Relaxed structures: Zr2WVC4

Films of Zr2WVC4 with (11-20) faces were cut to different thicknesses. Each has the bulk's composition, and bare surfaces. The in-plane lattice was held at the bulk's, and all atoms relaxed.

Zr2WVC4 (R3m), relaxed in PBEsol:
{"group": "R3m", "cell": {"a": 3.164, "c": 30.505}, "sites": [["C", "3a", 0, 0, 0.1317], ["C", "3a", 0, 0, 0.3745], ["C", "3a", 0, 0, 0.6175], ["C", "3a", 0, 0, 0.8773], ["V", "3a", 0, 0, 0.2461], ["W", "3a", 0, 0, 0.5055], ["Zr", "3a", 0, 0, 0.7522], ["Zr", "3a", 0, 0, 0.9951]]}

The (11-20) surface of Zr2WVC4 (R3m), 4.7 Å film, relaxed in r2SCAN:
24
Lattice="10.3897 -0.0049 0 -0.9767 5.4379 0 0 0 16.1637" pbc="T T F"
C 0.368 4.73 6.445
Zr 2.489 1.47 6.504
C 6.171 2.011 6.52
Zr 9.842 2.737 6.488
C 3.485 3.597 6.495
C 8.634 0.335 6.572
W 5.304 0.167 6.772
V 6.988 3.935 6.876
C 3.848 0.835 8.082
V 7.686 1.157 8.082
C 0.948 2.069 8.082
W 4.668 2.86 8.082
C 8.428 3.209 8.082
Zr 1.872 4.182 8.082
C 5.623 4.79 8.082
Zr 9.393 5.402 8.082
V 6.988 3.935 9.288
W 5.304 0.167 9.391
C 8.634 0.335 9.592
C 6.171 2.011 9.643
Zr 2.489 1.47 9.659
Zr 9.842 2.737 9.676
C 3.485 3.597 9.668
C 0.368 4.73 9.719

The (11-20) surface of Zr2WVC4 (R3m), 4.7 Å film, relaxed in PBEsol:
24
Lattice="10.331 -0.0002 0 -0.9687 5.3934 0 0 0 16.1637" pbc="T T F"
Zr 2.45 1.425 6.521
C 6.146 2.01 6.523
Zr 9.757 2.685 6.512
C 3.482 3.576 6.497
C 0.388 4.707 6.457
C 8.602 0.392 6.565
W 5.281 0.123 6.776
V 6.95 3.945 6.847
C 3.832 0.804 8.082
V 7.59 1.218 8.082
C 0.93 2.04 8.082
W 4.691 2.795 8.082
C 8.357 3.222 8.082
Zr 1.865 4.125 8.082
C 5.628 4.738 8.082
Zr 9.323 5.354 8.082
V 6.95 3.945 9.317
W 5.281 0.123 9.388
C 8.602 0.392 9.598
Zr 2.45 1.425 9.643
C 6.146 2.01 9.641
Zr 9.757 2.685 9.652
C 3.482 3.576 9.667
C 0.388 4.707 9.707

The (11-20) surface of Zr2WVC4 (R3m), 6.3 Å film, relaxed in r2SCAN:
32
Lattice="10.3897 -0.0049 0 -0.9767 5.4379 0 0 0 17.7455" pbc="T T F"
C 0.424 4.762 6.431
Zr 2.4 1.315 6.452
Zr 9.806 2.762 6.458
C 3.558 3.648 6.497
C 8.643 0.435 6.595
C 6.174 2.012 6.609
W 5.327 0.058 6.897
V 6.971 4.028 6.937
V 7.583 1.32 7.908
C 0.916 2.041 7.881
W 4.749 2.742 7.914
C 3.843 0.762 8.036
C 8.385 3.314 8.025
Zr 1.888 4.111 8.002
Zr 9.35 5.4 8.022
C 5.677 4.749 8.183
C 6.166 2.03 9.563
C 8.873 0.595 9.72
Zr 2.376 1.392 9.744
Zr 9.838 2.681 9.723
C 3.354 3.481 9.709
W 5.238 0.023 9.831
V 7.095 4.039 9.837
C 0.428 4.76 9.865
V 7.46 1.309 10.808
W 4.839 2.777 10.848
C 5.686 4.731 11.137
C 4.046 0.929 11.248
C 8.155 3.154 11.15
Zr 10.294 0.043 11.288
C 0.912 2.043 11.315
Zr 1.911 4.034 11.293

The (11-20) surface of Zr2WVC4 (R3m), 6.3 Å film, relaxed in PBEsol:
32
Lattice="10.331 -0.0002 0 -0.9687 5.3934 0 0 0 17.7455" pbc="T T F"
C 0.426 4.718 6.441
Zr 2.395 1.316 6.473
Zr 9.735 2.721 6.487
C 3.543 3.616 6.504
C 8.597 0.442 6.606
C 6.143 2.006 6.613
W 5.303 0.064 6.893
V 6.931 4.005 6.937
C 0.912 2.021 7.906
V 7.535 1.311 7.965
W 4.722 2.727 7.955
Zr 1.877 4.078 8.012
Zr 9.304 5.354 8.03
C 3.82 0.757 8.051
C 8.332 3.29 8.05
C 5.657 4.721 8.199
C 6.141 2.024 9.546
C 8.816 0.594 9.695
Zr 2.361 1.381 9.734
Zr 9.788 2.657 9.716
C 3.336 3.454 9.694
W 5.206 0.03 9.79
V 7.05 4.008 9.78
C 0.427 4.717 9.84
V 7.416 1.308 10.808
W 4.818 2.76 10.853
C 8.113 3.138 11.14
C 5.658 4.702 11.132
C 4.027 0.919 11.242
Zr 10.22 0.024 11.259
C 0.911 2.021 11.305
Zr 1.91 4.012 11.273

The (11-20) surface of Zr2WVC4 (R3m), 7.9 Å film, relaxed in r2SCAN:
40
Lattice="10.3897 -0.0049 0 -0.9767 5.4379 0 0 0 19.3273" pbc="T T F"
Zr 2.456 1.345 6.437
Zr 9.756 2.738 6.446
C 0.409 4.747 6.399
C 3.568 3.608 6.481
C 8.615 0.443 6.612
C 6.195 2.027 6.562
W 5.359 0.128 6.854
V 6.951 3.925 6.921
C 0.926 2.039 7.86
W 4.709 2.807 7.949
C 3.881 0.776 8.044
V 7.66 1.199 8.039
Zr 1.875 4.11 7.968
Zr 9.368 5.399 8.002
C 8.339 3.281 8.053
C 5.664 4.771 8.187
W 5.292 0.249 9.664
C 8.831 0.635 9.664
Zr 2.422 1.418 9.664
C 6.134 2.081 9.664
Zr 9.818 2.67 9.664
C 3.425 3.47 9.664
V 6.909 3.962 9.664
C 0.429 4.754 9.664
C 5.664 4.771 11.141
C 3.881 0.776 11.283
V 7.66 1.199 11.288
C 8.339 3.281 11.275
Zr 9.368 5.399 11.325
W 4.709 2.807 11.379
Zr 1.875 4.11 11.36
C 0.926 2.039 11.467
V 6.951 3.925 12.406
W 5.359 0.128 12.473
C 8.615 0.443 12.715
C 6.195 2.027 12.766
C 3.568 3.608 12.846
Zr 2.456 1.345 12.891
Zr 9.756 2.738 12.881
C 0.409 4.747 12.928

The (11-20) surface of Zr2WVC4 (R3m), 7.9 Å film, relaxed in PBEsol:
40
Lattice="10.331 -0.0002 0 -0.9687 5.3934 0 0 0 19.3273" pbc="T T F"
C 0.406 4.71 6.42
Zr 2.441 1.349 6.464
Zr 9.68 2.705 6.482
C 3.557 3.578 6.498
C 8.55 0.45 6.633
C 6.171 2.021 6.57
W 5.341 0.115 6.867
V 6.914 3.926 6.941
C 0.919 2.024 7.883
W 4.697 2.763 7.988
Zr 1.868 4.083 7.975
Zr 9.313 5.361 8.012
C 3.854 0.761 8.054
V 7.59 1.223 8.113
C 8.294 3.27 8.084
C 5.645 4.727 8.21
W 5.243 0.183 9.664
C 8.779 0.632 9.664
Zr 2.401 1.406 9.664
C 6.119 2.058 9.664
Zr 9.784 2.659 9.664
C 3.412 3.455 9.664
V 6.908 3.924 9.664
C 0.428 4.719 9.664
C 5.645 4.727 11.117
V 7.59 1.223 11.214
C 8.294 3.27 11.243
C 3.854 0.761 11.273
W 4.697 2.763 11.339
Zr 9.313 5.361 11.315
C 0.919 2.024 11.445
Zr 1.868 4.083 11.352
V 6.914 3.926 12.387
W 5.341 0.115 12.461
C 8.55 0.45 12.694
C 6.171 2.021 12.757
Zr 9.68 2.705 12.845
C 3.557 3.578 12.829
Zr 2.441 1.349 12.863
C 0.406 4.71 12.908
